Relaxed structures: VO2

In VO2, one V atom in 8 was replaced by Na, Mg or Pt. All runs used one cell of 24 atoms, in which the atoms and the lattice relaxed.

Na substituting for V in VO2 (Pnma), 1 in 8, spin-polarized, relaxed in PBEsol:
24
Lattice="0.206 3.0089 4.9328 0.1458 -2.8191 4.8179 9.4872 0.0994 0.343" pbc="T T T"
O 5.184 -0.512 1.775
O 3.033 0.785 2.103
V 6.307 0.908 2.317
V 3.818 -0.294 3.253
O 7.012 -0.591 3.363
O 9.221 -1.981 3.885
O 9.217 0.834 3.907
O 4.768 0.936 3.913
O 2.418 -0.465 4.281
O 2.412 2.063 4.29
V 8.467 -0.622 4.495
V 8.33 2.309 4.812
V 1.374 0.676 5.395
Na 1.603 -2.176 5.503
O 7.507 -1.993 5.713
O 0.274 2.014 5.665
O 7.371 1.051 5.765
O 9.669 -0.429 6.036
O 5.282 -0.529 6.602
O 2.485 0.573 6.736
V 6.296 0.901 7.178
V 3.561 -0.44 7.812
O 7.231 -0.458 8.167
O 4.647 0.973 8.428

Na substituting for V in VO2 (Pnma), 1 in 8, spin-polarized, relaxed in r2SCAN:
24
Lattice="0.1777 3.0345 4.8997 0.1014 -2.8761 4.8068 9.452 0.1276 0.2711" pbc="T T T"
O 5.186 -0.566 1.684
O 2.946 0.711 2.063
V 6.28 0.903 2.258
V 3.727 -0.34 3.2
O 6.972 -0.598 3.302
O 9.182 0.827 3.79
O 4.743 0.922 3.783
O 9.178 -1.94 3.864
O 2.438 -0.451 4.339
O 2.389 2.062 4.285
V 8.41 -0.555 4.391
V 8.25 2.391 4.723
Na 1.518 -2.194 5.369
V 1.344 0.701 5.461
O 7.3 0.97 5.641
O 7.426 -2.033 5.688
O 0.175 -0.511 5.719
O 0.246 2.043 5.661
O 5.201 -0.52 6.458
O 2.419 0.662 6.771
V 6.167 0.869 6.992
V 3.518 -0.542 7.826
O 7.12 -0.401 8.06
O 4.571 0.982 8.329

Mg substituting for V in VO2 (Pnma), 1 in 8, spin-polarized, relaxed in PBEsol:
24
Lattice="0.0095 2.839 4.8239 0.0092 -2.8388 4.8238 9.2612 0.0006 0.0187" pbc="T T T"
O 4.862 -0.684 1.378
O 2.561 0.712 1.897
V 5.885 0.719 1.958
V 3.318 -0.622 2.935
O 6.782 -0.711 3.009
O 4.5 0.715 3.48
O 8.981 -2.119 3.837
O 9.047 0.712 3.822
O 2.228 -0.592 4.249
O 2.227 2.021 4.247
V 7.968 -0.691 4.367
V 7.951 2.121 4.387
Mg 1.318 -2.126 5.172
O 7.12 -2.122 5.439
O 7.075 0.713 5.409
V 1.151 0.713 5.463
O 0.187 -0.613 5.89
O 0.183 2.04 5.885
O 4.862 -0.725 6.204
O 2.436 0.716 6.708
V 5.853 0.714 6.819
V 3.324 -0.787 7.756
O 6.79 -0.701 7.834
O 4.411 0.715 8.214

Mg substituting for V in VO2 (Pnma), 1 in 8, spin-polarized, relaxed in r2SCAN:
24
Lattice="0.0303 2.9033 4.8381 0.0129 -2.8691 4.8179 9.2901 0.0285 0.0421" pbc="T T T"
O 4.996 -0.672 1.351
O 2.575 0.649 1.941
V 5.933 0.794 1.977
O 6.869 -0.688 2.987
V 3.39 -0.571 3.043
O 4.493 0.702 3.519
O 9.098 0.702 3.847
O 9.043 -2.051 3.885
O 2.237 2.085 4.24
V 8.051 -0.659 4.272
O 2.259 -0.601 4.311
V 7.916 2.207 4.48
Mg 1.326 -2.168 5.218
O 7.149 -2.079 5.417
O 7.117 0.719 5.381
V 1.148 0.723 5.496
O 0.179 2.065 5.868
O 0.243 -0.6 5.959
O 4.832 -0.698 6.279
O 2.437 0.779 6.713
V 5.864 0.755 6.793
V 3.267 -0.712 7.707
O 6.845 -0.649 7.832
O 4.39 0.833 8.224

Pt substituting for V in VO2 (Pnma), 1 in 8, spin-polarized, relaxed in PBEsol:
24
Lattice="0.021 2.8522 4.8143 0.021 -2.8522 4.8143 9.3098 0 0.0408" pbc="T T T"
O 4.889 -0.703 1.419
O 2.596 0.713 1.785
V 5.953 0.713 2.019
V 3.403 -0.672 2.804
O 6.825 -0.722 3.055
O 4.496 0.713 3.445
O 9.106 -2.139 3.82
O 9.11 0.713 3.854
O 2.233 -0.595 4.204
O 2.233 2.021 4.204
V 8.005 -0.671 4.439
V 8.005 2.097 4.439
Pt 1.302 -2.139 5.09
V 1.266 0.713 5.329
O 7.197 -2.139 5.466
O 7.146 0.713 5.459
O 0.205 -0.664 5.861
O 0.205 2.091 5.861
O 4.91 -0.723 6.233
O 2.488 0.713 6.65
V 5.938 0.713 6.876
V 3.424 -0.754 7.618
O 6.846 -0.704 7.87
O 4.442 0.713 8.231

Pt substituting for V in VO2 (Pnma), 1 in 8, spin-polarized, relaxed in r2SCAN:
24
Lattice="0.0294 2.8903 4.7968 0.0294 -2.8903 4.7968 9.2998 0 0.0569" pbc="T T T"
O 4.884 -0.671 1.407
O 2.577 0.723 1.826
V 5.911 0.723 1.917
V 3.406 -0.649 2.852
O 6.841 -0.724 3.014
O 4.517 0.723 3.477
O 9.11 -2.168 3.802
O 9.121 0.723 3.836
O 2.231 -0.608 4.245
O 2.231 2.053 4.245
V 8.015 -0.655 4.389
V 8.015 2.1 4.389
Pt 1.281 -2.168 5.095
O 7.201 -2.168 5.419
V 1.304 0.723 5.391
O 7.127 0.723 5.415
O 0.203 -0.668 5.835
O 0.203 2.113 5.835
O 4.914 -0.775 6.204
O 2.472 0.723 6.688
V 5.967 0.723 6.883
V 3.435 -0.796 7.649
O 6.871 -0.721 7.81
O 4.465 0.723 8.182
